Relaxed structures: TiNi2Cu

One point defect at a time was put into TiNi2Cu: Ti-on-Ni antisite; Cu-on-Ni antisite; Ni-on-Cu antisite. The perfect cell has 32 atoms. Its lattice was held, and the atoms relaxed.

A neutral Ti-on-Ni antisite in TiNi2Cu (P4/mmm), 32-atom cell, spin-polarized, relaxed in r2SCAN:
{"group": "I4mm", "cell": {"a": 8.597, "c": 10.39}, "sites": [["Cu", "8d", 0, 0.2502, 0.7484], ["Cu", "8d", 0, 0.2614, 0.2522], ["Ni", "2a", 0, 0, 0.3811], ["Ni", "2a", 0, 0, 0.6306], ["Ni", "2a", 0, 0, 0.87], ["Ni", "4b", 0, 0.5, 0.1265], ["Ni", "4b", 0, 0.5, 0.3733], ["Ni", "8c", 0.2472, 0.2472, 0.3702], ["Ni", "8c", 0.2477, 0.2477, 0.1274], ["Ti", "2a", 0, 0, 0.1456], ["Ti", "8d", 0, 0.2493, 0.501], ["Ti", "8d", 0, 0.2531, 0.9941]]}

A neutral Ti-on-Ni antisite in TiNi2Cu (P4/mmm), 32-atom cell, spin-polarized, relaxed in PBEsol:
{"group": "I4mm", "cell": {"a": 8.568, "c": 10.333}, "sites": [["Cu", "8d", 0, 0.2497, 0.7485], ["Cu", "8d", 0, 0.2606, 0.2518], ["Ni", "2a", 0, 0, 0.3798], ["Ni", "2a", 0, 0, 0.6306], ["Ni", "2a", 0, 0, 0.8724], ["Ni", "4b", 0, 0.5, 0.1265], ["Ni", "4b", 0, 0.5, 0.3737], ["Ni", "8c", 0.2471, 0.2471, 0.1266], ["Ni", "8c", 0.2473, 0.2473, 0.3707], ["Ti", "2a", 0, 0, 0.1459], ["Ti", "8d", 0, 0.2492, 0.5012], ["Ti", "8d", 0, 0.2539, 0.9939]]}

A neutral Ti-on-Ni antisite in TiNi2Cu (P4/mmm), 32-atom cell, spin-polarized, relaxed in r2SCAN+rVV10:
{"group": "I4mm", "cell": {"a": 8.567, "c": 10.358}, "sites": [["Cu", "8d", 0, 0.2502, 0.7484], ["Cu", "8d", 0, 0.2613, 0.2522], ["Ni", "2a", 0, 0, 0.3809], ["Ni", "2a", 0, 0, 0.6307], ["Ni", "2a", 0, 0, 0.8699], ["Ni", "4b", 0, 0.5, 0.1267], ["Ni", "4b", 0, 0.5, 0.3731], ["Ni", "8c", 0.2472, 0.2472, 0.3701], ["Ni", "8c", 0.2478, 0.2478, 0.1275], ["Ti", "2a", 0, 0, 0.1456], ["Ti", "8d", 0, 0.2493, 0.501], ["Ti", "8d", 0, 0.2531, 0.9941]]}

A neutral Cu-on-Ni antisite in TiNi2Cu (P4/mmm), 32-atom cell, relaxed in r2SCAN:
{"group": "I4mm", "cell": {"a": 8.597, "c": 10.39}, "sites": [["Cu", "2a", 0, 0, 0.1364], ["Cu", "8d", 0, 0.2497, 0.7496], ["Cu", "8d", 0, 0.2519, 0.2499], ["Ni", "2a", 0, 0, 0.3749], ["Ni", "2a", 0, 0, 0.6295], ["Ni", "2a", 0, 0, 0.8746], ["Ni", "4b", 0, 0.5, 0.1278], ["Ni", "4b", 0, 0.5, 0.3713], ["Ni", "8c", 0.249, 0.249, 0.1279], ["Ni", "8c", 0.2495, 0.2495, 0.3708], ["Ti", "8d", 0, 0.2494, 0.5001], ["Ti", "8d", 0, 0.2533, 0.9983]]}

A neutral Cu-on-Ni antisite in TiNi2Cu (P4/mmm), 32-atom cell, relaxed in PBEsol:
{"group": "I4mm", "cell": {"a": 8.568, "c": 10.333}, "sites": [["Cu", "2a", 0, 0, 0.1357], ["Cu", "8d", 0, 0.2496, 0.7497], ["Cu", "8d", 0, 0.2518, 0.2499], ["Ni", "2a", 0, 0, 0.3748], ["Ni", "2a", 0, 0, 0.6292], ["Ni", "2a", 0, 0, 0.8748], ["Ni", "4b", 0, 0.5, 0.1277], ["Ni", "4b", 0, 0.5, 0.3714], ["Ni", "8c", 0.249, 0.249, 0.1277], ["Ni", "8c", 0.2495, 0.2495, 0.3711], ["Ti", "8d", 0, 0.2494, 0.5001], ["Ti", "8d", 0, 0.2534, 0.9983]]}

A neutral Cu-on-Ni antisite in TiNi2Cu (P4/mmm), 32-atom cell, relaxed in r2SCAN+rVV10:
{"group": "I4mm", "cell": {"a": 8.567, "c": 10.358}, "sites": [["Cu", "2a", 0, 0, 0.1363], ["Cu", "8d", 0, 0.2497, 0.7496], ["Cu", "8d", 0, 0.2518, 0.2499], ["Ni", "2a", 0, 0, 0.3747], ["Ni", "2a", 0, 0, 0.6297], ["Ni", "2a", 0, 0, 0.8743], ["Ni", "4b", 0, 0.5, 0.128], ["Ni", "4b", 0, 0.5, 0.3711], ["Ni", "8c", 0.249, 0.249, 0.128], ["Ni", "8c", 0.2495, 0.2495, 0.3707], ["Ti", "8d", 0, 0.2494, 0.5001], ["Ti", "8d", 0, 0.2532, 0.9983]]}

A neutral Ni-on-Cu antisite in TiNi2Cu (P4/mmm), 32-atom cell, relaxed in r2SCAN:
{"group": "I4/mmm", "cell": {"a": 8.597, "c": 10.39}, "sites": [["Cu", "2b", 0, 0, 0.5], ["Cu", "4c", 0, 0.5, 0], ["Cu", "8h", 0.2488, 0.2488, 0], ["Ni", "2a", 0, 0, 0], ["Ni", "16n", 0, 0.2489, 0.3781], ["Ni", "16n", 0, 0.2516, 0.1216], ["Ti", "4d", 0, 0.5, 0.25], ["Ti", "4e", 0, 0, 0.2432], ["Ti", "8f", 0.25, 0.25, 0.25]]}

A neutral Ni-on-Cu antisite in TiNi2Cu (P4/mmm), 32-atom cell, relaxed in PBEsol:
{"group": "I4/mmm", "cell": {"a": 8.568, "c": 10.333}, "sites": [["Cu", "2b", 0, 0, 0.5], ["Cu", "4c", 0, 0.5, 0], ["Cu", "8h", 0.2489, 0.2489, 0], ["Ni", "2a", 0, 0, 0], ["Ni", "16n", 0, 0.249, 0.3779], ["Ni", "16n", 0, 0.2515, 0.1218], ["Ti", "4d", 0, 0.5, 0.25], ["Ti", "4e", 0, 0, 0.2435], ["Ti", "8f", 0.25, 0.25, 0.25]]}

A neutral Ni-on-Cu antisite in TiNi2Cu (P4/mmm), 32-atom cell, relaxed in r2SCAN+rVV10:
{"group": "I4/mmm", "cell": {"a": 8.567, "c": 10.358}, "sites": [["Cu", "2b", 0, 0, 0.5], ["Cu", "4c", 0, 0.5, 0], ["Cu", "8h", 0.2488, 0.2488, 0], ["Ni", "2a", 0, 0, 0], ["Ni", "16n", 0, 0.2489, 0.3783], ["Ni", "16n", 0, 0.2516, 0.1215], ["Ti", "4d", 0, 0.5, 0.25], ["Ti", "4e", 0, 0, 0.2434], ["Ti", "8f", 0.25, 0.25, 0.25]]}
